Relaxed structures: ZnMoF6

In a sheet of ZnMoF6, one Mo atom in 4 was replaced by Fe or Nb. All runs used one cell of 32 atoms, in which the atoms and the in-plane lattice relaxed.

A sheet of ZnMoF6, spin-polarized, relaxed in r2SCAN:
32
Lattice="10.1529 -0.0543 0 -2.2565 9.8991 0 0 0 15.5059" pbc="T T F"
F 6.086 1.231 6.518
F 1.009 1.258 6.518
F 8.015 3.637 6.518
F 2.939 3.664 6.518
F -0.119 6.208 6.518
F 4.958 6.181 6.518
F 1.811 8.613 6.518
F 6.887 8.586 6.518
Zn 0 0 7.753
Zn 5.076 -0.027 7.753
F 3.487 1.247 7.753
F 8.564 1.22 7.753
Mo 7.051 2.434 7.753
Mo 1.974 2.461 7.753
F 5.537 3.648 7.753
F 0.461 3.675 7.753
Zn -1.128 4.95 7.753
Zn 3.948 4.922 7.753
F 2.359 6.197 7.753
F 7.436 6.17 7.753
Mo 0.846 7.411 7.753
Mo 5.922 7.384 7.753
F -0.667 8.625 7.753
F 4.409 8.597 7.753
F 6.086 1.231 8.988
F 1.009 1.258 8.988
F 8.015 3.637 8.988
F 2.939 3.664 8.988
F -0.119 6.208 8.988
F 4.958 6.181 8.988
F 1.811 8.613 8.988
F 6.887 8.586 8.988

A sheet of ZnMoF6, spin-polarized, relaxed in PBEsol:
32
Lattice="10.1655 -0.057 0 -2.2618 9.9109 0 0 0 15.5059" pbc="T T F"
F 6.097 1.235 6.521
F 1.014 1.264 6.521
F 8.021 3.635 6.521
F 2.938 3.663 6.521
F -0.117 6.219 6.521
F 4.966 6.191 6.521
F 1.807 8.618 6.521
F 6.89 8.59 6.521
Zn 0 0 7.753
Zn 5.083 -0.028 7.753
F 8.568 1.224 7.753
F 3.485 1.253 7.753
Mo 7.059 2.435 7.753
Mo 1.976 2.463 7.753
F 5.549 3.646 7.753
F 0.467 3.674 7.753
Zn 3.952 4.927 7.753
Zn -1.131 4.955 7.753
F 2.354 6.208 7.753
F 7.437 6.18 7.753
Mo 0.845 7.419 7.753
Mo 5.928 7.39 7.753
F -0.664 8.629 7.753
F 4.418 8.601 7.753
F 6.097 1.235 8.985
F 1.014 1.264 8.985
F 8.021 3.635 8.985
F 2.938 3.663 8.985
F -0.117 6.219 8.985
F 4.966 6.191 8.985
F 1.807 8.618 8.985
F 6.89 8.59 8.985

A sheet of ZnMoF6, spin-polarized, relaxed in r2SCAN+rVV10:
32
Lattice="10.1227 -0.0559 0 -2.2515 9.8693 0 0 0 15.5059" pbc="T T F"
F 6.067 1.225 6.516
F 1.005 1.253 6.516
F 7.992 3.625 6.516
F 2.93 3.653 6.516
F -0.12 6.188 6.516
F 4.941 6.16 6.516
F 1.805 8.588 6.516
F 6.866 8.56 6.516
Zn 0 0 7.753
Zn 5.061 -0.028 7.753
F 3.479 1.241 7.753
F 8.541 1.213 7.753
Mo 7.029 2.425 7.753
Mo 1.968 2.453 7.753
F 5.517 3.638 7.753
F 0.456 3.666 7.753
Zn -1.126 4.935 7.753
Zn 3.936 4.907 7.753
F 7.415 6.147 7.753
F 2.354 6.175 7.753
Mo 0.842 7.388 7.753
Mo 5.903 7.36 7.753
F -0.67 8.6 7.753
F 4.392 8.573 7.753
F 6.067 1.225 8.99
F 1.005 1.253 8.99
F 7.992 3.625 8.99
F 2.93 3.653 8.99
F -0.12 6.188 8.99
F 4.941 6.16 8.99
F 1.805 8.588 8.99
F 6.866 8.56 8.99

Fe substituting for Mo in a sheet of ZnMoF6, 1 in 4, spin-polarized, relaxed in r2SCAN:
32
Lattice="10.0836 -0.1138 0 -2.2995 9.8186 0 0 0 15.5059" pbc="T T F"
F 6.069 1.182 6.502
F 1.016 1.266 6.489
F 2.876 3.586 6.489
F 7.906 3.556 6.502
F 4.884 6.089 6.536
F -0.163 6.181 6.502
F 1.756 8.49 6.502
F 6.792 8.468 6.536
Zn 4.946 0.02 7.753
Zn 0.087 0.108 7.753
F 3.458 1.213 7.753
F 8.458 1.165 7.753
Fe 1.946 2.426 7.753
Mo 6.988 2.369 7.753
F 0.434 3.639 7.753
F 5.518 3.574 7.753
Zn 3.805 4.744 7.753
Zn -1.054 4.832 7.753
F 7.331 6.081 7.753
F 2.291 6.162 7.753
Mo 0.796 7.335 7.753
Mo 5.838 7.279 7.753
F -0.699 8.509 7.753
F 4.345 8.476 7.753
F 6.069 1.182 9.003
F 1.016 1.266 9.017
F 2.876 3.586 9.017
F 7.906 3.556 9.003
F 4.884 6.089 8.97
F -0.163 6.181 9.003
F 1.756 8.49 9.003
F 6.792 8.468 8.97

Fe substituting for Mo in a sheet of ZnMoF6, 1 in 4, spin-polarized, relaxed in PBEsol:
32
Lattice="10.1076 -0.1334 0 -2.3238 9.8378 0 0 0 15.5059" pbc="T T F"
F 6.085 1.173 6.505
F 1.015 1.265 6.485
F 7.915 3.546 6.505
F 2.877 3.587 6.485
F 4.884 6.089 6.54
F -0.175 6.194 6.505
F 1.743 8.496 6.505
F 6.792 8.468 6.54
Zn 4.948 0.018 7.753
Zn 0.087 0.108 7.753
F 3.458 1.213 7.753
F 8.472 1.165 7.753
Fe 1.946 2.426 7.753
Mo 7 2.359 7.753
F 0.434 3.639 7.753
F 5.528 3.554 7.753
Zn 3.805 4.744 7.753
Zn -1.056 4.834 7.753
F 7.327 6.084 7.753
F 2.27 6.167 7.753
Mo 0.784 7.345 7.753
Mo 5.838 7.278 7.753
F -0.701 8.523 7.753
F 4.349 8.473 7.753
F 6.085 1.173 9.001
F 1.015 1.265 9.021
F 7.915 3.546 9.001
F 2.877 3.587 9.021
F 4.884 6.089 8.966
F -0.175 6.194 9.001
F 1.743 8.496 9.001
F 6.792 8.468 8.966

Fe substituting for Mo in a sheet of ZnMoF6, 1 in 4, spin-polarized, relaxed in r2SCAN+rVV10:
32
Lattice="10.0475 -0.111 0 -2.2889 9.784 0 0 0 15.5059" pbc="T T F"
F 6.049 1.179 6.5
F 1.013 1.262 6.487
F 7.878 3.546 6.5
F 2.867 3.574 6.487
F 4.866 6.066 6.535
F -0.162 6.161 6.5
F 6.772 8.443 6.535
F 1.752 8.46 6.5
Zn 4.935 0.016 7.753
Zn 0.087 0.108 7.753
F 3.45 1.207 7.753
F 8.431 1.159 7.753
Fe 1.94 2.418 7.753
Mo 6.963 2.363 7.753
F 0.43 3.629 7.753
F 5.496 3.566 7.753
Zn 3.793 4.728 7.753
Zn -1.056 4.821 7.753
F 2.288 6.139 7.753
F 7.313 6.056 7.753
Mo 0.795 7.31 7.753
Mo 5.819 7.255 7.753
F -0.698 8.482 7.753
F 4.325 8.453 7.753
F 6.049 1.179 9.006
F 1.013 1.262 9.019
F 7.878 3.546 9.006
F 2.867 3.574 9.019
F 4.866 6.066 8.971
F -0.162 6.161 9.006
F 6.772 8.443 8.971
F 1.752 8.46 9.006

Nb substituting for Mo in a sheet of ZnMoF6, 1 in 4, spin-polarized, relaxed in r2SCAN:
32
Lattice="10.1535 -0.0245 0 -2.2275 9.9062 0 0 0 15.5059" pbc="T T F"
F 6.077 1.226 6.514
F 1.093 1.363 6.475
F 2.87 3.578 6.475
F 8.04 3.69 6.514
F -0.122 6.198 6.514
F 4.983 6.212 6.491
F 1.858 8.649 6.514
F 6.906 8.61 6.491
F 3.462 1.283 7.753
F 8.691 1.273 7.753
Nb 1.982 2.47 7.753
Mo 7.058 2.458 7.753
F 5.426 3.644 7.753
F 0.501 3.658 7.753
Zn 4.016 5.006 7.753
Zn 8.994 4.965 7.753
F 2.379 6.087 7.753
F 7.45 6.204 7.753
Mo 0.868 7.424 7.753
Mo 5.944 7.411 7.753
F 4.439 8.618 7.753
F -0.644 8.76 7.753
Zn 7.873 9.816 7.753
Zn 2.895 9.857 7.753
F 6.077 1.226 8.992
F 1.093 1.363 9.031
F 2.87 3.578 9.031
F 8.04 3.69 8.992
F -0.122 6.198 8.992
F 4.983 6.212 9.015
F 1.858 8.649 8.992
F 6.906 8.61 9.015

Nb substituting for Mo in a sheet of ZnMoF6, 1 in 4, spin-polarized, relaxed in PBEsol:
32
Lattice="10.1676 -0.0599 0 -2.2651 9.9122 0 0 0 15.5059" pbc="T T F"
F 6.082 1.227 6.519
F 1.046 1.304 6.495
F 2.906 3.623 6.495
F 8.037 3.639 6.519
F -0.122 6.203 6.519
F 4.964 6.189 6.505
F 1.808 8.635 6.519
F 6.89 8.589 6.505
F 8.611 1.222 7.753
F 3.463 1.27 7.753
Mo 7.059 2.433 7.753
Nb 1.976 2.463 7.753
F 5.508 3.645 7.753
F 0.489 3.656 7.753
Zn 8.991 4.931 7.753
Zn 3.979 4.96 7.753
F 2.362 6.167 7.753
F 7.438 6.177 7.753
Mo 0.843 7.419 7.753
Mo 5.927 7.389 7.753
F 4.416 8.601 7.753
F -0.676 8.671 7.753
Zn 2.863 9.847 7.753
Zn 7.875 9.818 7.753
F 6.082 1.227 8.987
F 1.046 1.304 9.011
F 2.906 3.623 9.011
F 8.037 3.639 8.987
F -0.122 6.203 8.987
F 4.964 6.189 9.001
F 1.808 8.635 8.987
F 6.89 8.589 9.001

Nb substituting for Mo in a sheet of ZnMoF6, 1 in 4, spin-polarized, relaxed in r2SCAN+rVV10:
32
Lattice="10.1202 -0.0356 0 -2.2311 9.8713 0 0 0 15.5059" pbc="T T F"
F 6.053 1.216 6.511
F 1.083 1.35 6.476
F 2.862 3.568 6.476
F 8.012 3.666 6.511
F -0.127 6.173 6.511
F 4.956 6.179 6.489
F 1.84 8.616 6.511
F 6.877 8.574 6.489
F 3.452 1.272 7.753
F 8.659 1.261 7.753
Mo 7.032 2.441 7.753
Nb 1.972 2.459 7.753
F 0.493 3.646 7.753
F 5.406 3.621 7.753
Zn 8.961 4.935 7.753
Zn 3.993 4.978 7.753
F 2.361 6.063 7.753
F 7.422 6.17 7.753
Mo 0.857 7.395 7.753
Mo 5.917 7.377 7.753
F 4.412 8.584 7.753
F -0.648 8.726 7.753
Zn 2.873 9.818 7.753
Zn 7.841 9.775 7.753
F 6.053 1.216 8.995
F 1.083 1.35 9.03
F 2.862 3.568 9.03
F 8.012 3.666 8.995
F -0.127 6.173 8.995
F 4.956 6.179 9.017
F 1.84 8.616 8.995
F 6.877 8.574 9.017
